Computed properties of AgNi3Al4 (P4/mmm)

This crystal was derived from PtNi3Al4 (P4/mmm) by replacing Pt by Ag.

How was it computed?
Structure relaxed by PBE in the program VASP. Relaxed separately: the machine-learned potential MACE-MPA-0.

Computing times, on virtual CPUs of a shared server
Method | k-points | One run
PBE (VASP) | 13×13×3 | 1.7 min on 1 CPU
LAK (VASP) | 13×13×3 | 4.4 min on 4 CPUs
MACE-MPA-0 | n/a | under 1 s on 1 CPU
One run is the wall time to compute the 8-atom cell from scratch, at fixed geometry with those k-points, plus any analysis of its bands, orbitals and charges, which differs between methods.

The density of states is a broadened average over interpolated bands, and can be 20% or more from the value at the Fermi level itself. The properties listed below are for a state with no moment on Ni.

Where are the atoms?
The crystal is tetragonal (P4/mmm). Its primitive cell in JSON:
{"lattice_angstrom": [[2.898, 0.0, 0.0], [0.0, 2.898, 0.0], [0.0, 0.0, 12.5823]], "species": ["Al", "Al", "Al", "Al", "Ni", "Ni", "Ni", "Ag"], "fractional": [[0.0, 0.0, 0.8428], [0.0, 0.0, 0.1572], [0.0, 0.0, 0.3855], [0.0, 0.0, 0.6145], [0.5, 0.5, 0.2694], [0.5, 0.5, 0.5], [0.5, 0.5, 0.7306], [0.5, 0.5, 0.0]]}

What does the calculation predict?
Property | PBE | MACE-MPA-0
Formation energy (eV/atom) | −0.513 | −0.501
Volume per atom (Å³) | 13.21 | 13.10
Bulk modulus (GPa) | n/a | 133
Density of states at E_F (states/eV per atom) | 0.33 | n/a

It has no band gap in PBE. The force field EAM has no result, as it relaxes the crystal to another structure.

What is known of its stability?
At 0 K, MACE-MPA-0 finds no imaginary vibration in a supercell of 32 atoms.